Relaxed structures: LiTiO2

The outermost plane of Ti on both faces of a (001) film of LiTiO2 was replaced by Fe, Ni or In. The film has 16 atoms in its cell. They relaxed, at the in-plane lattice that an earlier step gave it.

A (001) film of LiTiO2, about 8 Å thick, relaxed in PBEsol (VASP):
16
Lattice="4.0282 0 0 0 4.0282 0 0 0 19.2806" pbc="T T F"
Li 2.014 0 6.448
O 0 0 6.458
O 2.014 2.014 6.468
Ti 0 2.014 6.65
Li 0 0 8.593
O 2.014 0 8.602
O 0 2.014 8.606
Ti 2.014 2.014 8.553
O 0 0 10.675
Ti 2.014 0 10.728
Li 0 2.014 10.687
O 2.014 2.014 10.679
Ti 0 0 12.631
O 2.014 0 12.812
O 0 2.014 12.823
Li 2.014 2.014 12.832

A (001) film of LiTiO2, about 8 Å thick, with Fe for the outermost Ti, spin-polarized, relaxed in PBEsol (VASP):
16
Lattice="4.0282 0 0 0 4.0282 0 0 0 19.3704" pbc="T T F"
Li 2.014 0 6.303
O 0 0 6.458
Fe 0 2.014 6.581
O 2.014 2.014 6.592
Li 0 0 8.538
Ti 2.014 2.014 8.511
O 0 2.014 8.643
O 2.014 0 8.745
O 2.014 2.014 10.626
O 0 0 10.728
Li 0 2.014 10.832
Ti 2.014 0 10.86
Fe 0 0 12.79
O 2.014 0 12.779
O 0 2.014 12.912
Li 2.014 2.014 13.068

A (001) film of LiTiO2, about 8 Å thick, with Ni for the outermost Ti, spin-polarized, relaxed in PBEsol (VASP):
16
Lattice="4.0282 0 0 0 4.0282 0 0 0 19.3704" pbc="T T F"
Li 2.014 0 6.158
O 0 0 6.35
Ni 0 2.014 6.589
O 2.014 2.014 6.644
Li 0 0 8.407
Ti 2.014 2.014 8.486
O 0 2.014 8.615
O 2.014 0 8.762
O 2.014 2.014 10.609
O 0 0 10.755
Ti 2.014 0 10.884
Li 0 2.014 10.963
O 2.014 0 12.726
Ni 0 0 12.782
O 0 2.014 13.02
Li 2.014 2.014 13.212

A (001) film of LiTiO2, about 8 Å thick, with In for the outermost Ti, relaxed in PBEsol (VASP):
16
Lattice="4.0282 0 0 0 4.0282 0 0 0 19.3704" pbc="T T F"
In 0 2.014 5.558
O 0 0 5.89
Li 2.014 0 6.421
O 2.014 2.014 6.667
Ti 2.014 2.014 8.501
O 0 2.014 8.602
Li 0 0 8.696
O 2.014 0 8.729
O 2.014 2.014 10.641
Li 0 2.014 10.675
O 0 0 10.768
Ti 2.014 0 10.869
O 2.014 0 12.704
Li 2.014 2.014 12.95
O 0 2.014 13.481
In 0 0 13.812
